Relaxed structures: LiBa2AgP2

Films of LiBa2AgP2 with (11-20) faces were cut to different thicknesses. Each has the bulk's composition, and bare surfaces. The in-plane lattice was held at the bulk's, and all atoms relaxed.

LiBa2AgP2 (P-6m2), relaxed in HSE06:
{"group": "P-6m2", "cell": {"a": 4.503, "c": 8.809}, "sites": [["Ag", "1d", "1/3", "2/3", 0.5], ["Ba", "2i", "2/3", "1/3", 0.2478], ["Li", "1a", 0, 0, 0], ["P", "1b", 0, 0, 0.5], ["P", "1c", "1/3", "2/3", 0]]}

The (11-20) surface of LiBa2AgP2 (P-6m2), 4.4 Å film, relaxed in HSE06:
12
Lattice="8.8093 0 0 0 7.8001 0 0 0 15.223" pbc="T T F"
Li 0 3.119 6.313
Ba 2.167 6.655 6.468
Ba 6.642 6.655 6.468
Ag 4.405 1.775 6.615
P 4.405 4.199 6.641
P 0 0.998 7.322
P 0 4.898 7.901
P 4.405 0.299 8.582
Ag 4.405 5.676 8.608
Ba 2.167 2.755 8.755
Ba 6.642 2.755 8.755
Li 0 7.019 8.911

The (11-20) surface of LiBa2AgP2 (P-6m2), 4.4 Å film, relaxed in PBEsol:
12
Lattice="8.6944 0 0 0 7.7014 0 0 0 15.223" pbc="T T F"
Li 0 3.07 6.263
Ba 2.141 6.614 6.46
Ba 6.554 6.614 6.46
P 4.347 4.099 6.587
Ag 4.347 1.71 6.701
P 0 0.998 7.375
P 0 4.849 7.848
Ag 4.347 5.561 8.522
P 4.347 0.248 8.636
Ba 2.141 2.763 8.763
Ba 6.554 2.763 8.763
Li 0 6.921 8.96

The (11-20) surface of LiBa2AgP2 (P-6m2), 4.4 Å film, relaxed in r2SCAN:
12
Lattice="8.8379 0 0 0 7.8059 0 0 0 15.223" pbc="T T F"
Li 0 3.117 6.289
Ba 2.174 6.693 6.456
Ba 6.664 6.693 6.456
P 4.419 4.158 6.584
Ag 4.419 1.744 6.697
P 0 1.012 7.354
P 0 4.915 7.869
Ag 4.419 5.647 8.526
P 4.419 0.255 8.639
Ba 2.174 2.79 8.768
Ba 6.664 2.79 8.768
Li 0 7.02 8.934

The (11-20) surface of LiBa2AgP2 (P-6m2), 6.7 Å film, relaxed in HSE06:
18
Lattice="8.8093 0 0 0 7.8001 0 0 0 17.4461" pbc="T T F"
Li 0 2.844 5.326
P 4.405 4.229 6.328
P 0 1.02 6.612
Ba 2.248 6.623 6.581
Ba 6.561 6.623 6.581
Ag 4.405 1.895 6.963
P 4.405 0.088 8.723
Ba 1.822 2.782 8.723
Ba 6.987 2.782 8.723
Ag 4.405 4.941 8.723
P 0 5.38 8.723
Li 0 7.761 8.723
Ag 4.405 1.895 10.483
P 0 1.02 10.834
Ba 2.248 6.623 10.866
Ba 6.561 6.623 10.866
P 4.405 4.229 11.119
Li 0 2.844 12.12

The (11-20) surface of LiBa2AgP2 (P-6m2), 6.7 Å film, relaxed in PBEsol:
18
Lattice="8.6944 0 0 0 7.7014 0 0 0 17.4461" pbc="T T F"
Li 0 2.962 5.51
P 4.347 4.105 6.395
P 0 1.001 6.625
Ba 2.228 6.545 6.567
Ba 6.467 6.545 6.567
Ag 4.347 1.79 7.02
Ba 1.822 2.749 8.723
Ba 6.872 2.749 8.723
Ag 4.347 4.974 8.723
P 0 5.302 8.723
Li 0 7.663 8.723
P 4.347 7.685 8.723
Ag 4.347 1.79 10.426
P 0 1.001 10.822
Ba 2.228 6.545 10.879
Ba 6.467 6.545 10.879
P 4.347 4.105 11.051
Li 0 2.962 11.936

The (11-20) surface of LiBa2AgP2 (P-6m2), 6.7 Å film, relaxed in r2SCAN:
18
Lattice="8.8379 0 0 0 7.8059 0 0 0 17.4461" pbc="T T F"
Li 0 2.834 5.275
P 4.419 4.202 6.342
P 0 1.031 6.607
Ba 2.261 6.639 6.567
Ba 6.577 6.639 6.567
Ag 4.419 1.877 7.001
P 4.419 0.057 8.723
Ba 1.833 2.804 8.723
Ba 7.005 2.804 8.723
Ag 4.419 4.96 8.723
P 0 5.401 8.723
Li 0 7.779 8.723
Ag 4.419 1.877 10.445
P 0 1.031 10.839
Ba 2.261 6.639 10.879
Ba 6.577 6.639 10.879
P 4.419 4.202 11.104
Li 0 2.834 12.171

The (11-20) surface of LiBa2AgP2 (P-6m2), 8.9 Å film, relaxed in HSE06:
24
Lattice="8.8093 0 0 0 7.8001 0 0 0 19.6691" pbc="T T F"
Li 0 3.404 6.437
P 4.405 4.156 6.493
Ba 2.208 6.586 6.496
Ba 6.601 6.586 6.496
Ag 4.405 1.724 6.674
P 0 1.071 6.799
P 0 5.124 8.46
P 4.405 0.024 8.584
Ba 2.144 2.619 8.708
Ba 6.666 2.619 8.708
Ag 4.405 5.193 8.801
Li 0 7.693 8.847
Li 0 3.793 10.822
Ag 4.405 1.293 10.868
Ba 2.144 6.519 10.961
Ba 6.666 6.519 10.961
P 4.405 3.924 11.085
P 0 1.224 11.209
P 0 4.971 12.87
Ag 4.405 5.624 12.995
P 4.405 0.256 13.176
Ba 2.208 2.686 13.173
Ba 6.601 2.686 13.173
Li 0 7.304 13.232

The (11-20) surface of LiBa2AgP2 (P-6m2), 8.9 Å film, relaxed in PBEsol:
24
Lattice="8.6944 0 0 0 7.7014 0 0 0 19.6691" pbc="T T F"
Li 0 3.386 6.432
P 4.347 4.067 6.532
Ba 2.196 6.524 6.519
Ba 6.498 6.524 6.519
P 0 1.056 6.827
Ag 4.347 1.667 6.773
P 0 5.076 8.464
P 4.347 7.695 8.641
Ba 2.11 2.595 8.733
Ba 6.584 2.595 8.733
Ag 4.347 5.127 8.799
Li 0 7.598 8.869
Li 0 3.748 10.8
Ag 4.347 1.277 10.87
Ba 2.11 6.445 10.936
Ba 6.584 6.445 10.936
P 4.347 3.845 11.028
P 0 1.225 11.205
P 0 4.906 12.842
Ag 4.347 5.517 12.896
P 4.347 0.216 13.137
Ba 2.196 2.673 13.15
Ba 6.498 2.673 13.15
Li 0 7.237 13.237

The (11-20) surface of LiBa2AgP2 (P-6m2), 8.9 Å film, relaxed in r2SCAN:
24
Lattice="8.8379 0 0 0 7.8059 0 0 0 19.6691" pbc="T T F"
Li 0 3.414 6.421
P 4.419 4.135 6.487
Ba 2.226 6.608 6.48
Ba 6.612 6.608 6.48
Ag 4.419 1.712 6.727
P 0 1.075 6.795
P 0 5.135 8.456
P 4.419 0.008 8.607
Ba 2.151 2.626 8.717
Ba 6.687 2.626 8.717
Ag 4.419 5.192 8.785
Li 0 7.697 8.841
Li 0 3.794 10.828
Ag 4.419 1.289 10.884
Ba 2.151 6.529 10.952
Ba 6.687 6.529 10.952
P 4.419 3.911 11.062
P 0 1.232 11.213
P 0 4.978 12.874
Ag 4.419 5.615 12.943
P 4.419 0.232 13.182
Ba 2.226 2.705 13.189
Ba 6.612 2.705 13.189
Li 0 7.317 13.248

The (11-20) surface of LiBa2AgP2 (P-6m2), 11.1 Å film, relaxed in HSE06:
30
Lattice="8.8093 0 0 0 7.8001 0 0 0 21.8921" pbc="T T F"
Li 0 3.373 6.353
P 4.405 4.156 6.384
Ba 2.217 6.598 6.483
Ba 6.592 6.598 6.483
P 0 1.048 6.692
Ag 4.405 1.74 6.712
P 4.405 0.011 8.636
P 0 5.157 8.568
Ba 2.102 2.611 8.691
Ba 6.707 2.611 8.691
Ag 4.405 5.154 8.697
Li 0 7.718 8.791
P 0 1.256 10.946
Ag 4.405 1.368 10.946
Li 0 3.874 10.946
P 4.405 3.943 10.946
Ba 2.231 6.507 10.946
Ba 6.578 6.507 10.946
Li 0 7.718 13.101
Ba 2.102 2.611 13.201
Ba 6.707 2.611 13.201
Ag 4.405 5.154 13.195
P 4.405 0.011 13.257
P 0 5.157 13.324
P 0 1.048 15.2
Ag 4.405 1.74 15.181
Ba 2.217 6.598 15.409
Ba 6.592 6.598 15.409
Li 0 3.373 15.539
P 4.405 4.156 15.508

The (11-20) surface of LiBa2AgP2 (P-6m2), 11.1 Å film, relaxed in PBEsol:
30
Lattice="8.6944 0 0 0 7.7014 0 0 0 21.8921" pbc="T T F"
Li 0 3.369 6.378
P 4.347 4.067 6.456
Ba 2.208 6.536 6.52
Ba 6.486 6.536 6.52
P 0 1.037 6.733
Ag 4.347 1.68 6.815
P 0 5.103 8.576
Ba 2.072 2.585 8.724
Ba 6.623 2.585 8.724
Ag 4.347 5.094 8.73
P 4.347 7.684 8.695
Li 0 7.614 8.817
P 0 1.244 10.946
Ag 4.347 1.337 10.946
Li 0 3.841 10.946
P 4.347 3.873 10.946
Ba 2.202 6.424 10.946
Ba 6.493 6.424 10.946
Li 0 7.614 13.075
Ba 2.072 2.585 13.169
Ba 6.623 2.585 13.169
Ag 4.347 5.094 13.162
P 4.347 7.684 13.197
P 0 5.103 13.316
Ag 4.347 1.68 15.077
P 0 1.037 15.159
P 4.347 4.067 15.436
Ba 2.208 6.536 15.372
Ba 6.486 6.536 15.372
Li 0 3.369 15.514

The (11-20) surface of LiBa2AgP2 (P-6m2), 11.1 Å film, relaxed in r2SCAN:
30
Lattice="8.8379 0 0 0 7.8059 0 0 0 21.8921" pbc="T T F"
Li 0 3.385 6.334
P 4.419 4.134 6.39
Ba 2.236 6.619 6.468
Ba 6.602 6.619 6.468
P 0 1.052 6.685
Ag 4.419 1.725 6.755
P 0 5.166 8.561
Ba 2.111 2.618 8.691
Ba 6.727 2.618 8.691
Ag 4.419 5.155 8.695
P 4.419 7.802 8.65
Li 0 7.721 8.785
P 0 1.258 10.946
Ag 4.419 1.367 10.946
Li 0 3.882 10.946
P 4.419 3.939 10.946
Ba 2.242 6.513 10.946
Ba 6.596 6.513 10.946
Li 0 7.721 13.107
Ba 2.111 2.618 13.201
Ba 6.727 2.618 13.201
Ag 4.419 5.155 13.198
P 4.419 7.802 13.242
P 0 5.166 13.331
Ag 4.419 1.725 15.137
P 0 1.052 15.208
Ba 2.236 6.619 15.424
Ba 6.602 6.619 15.424
P 4.419 4.134 15.502
Li 0 3.385 15.558
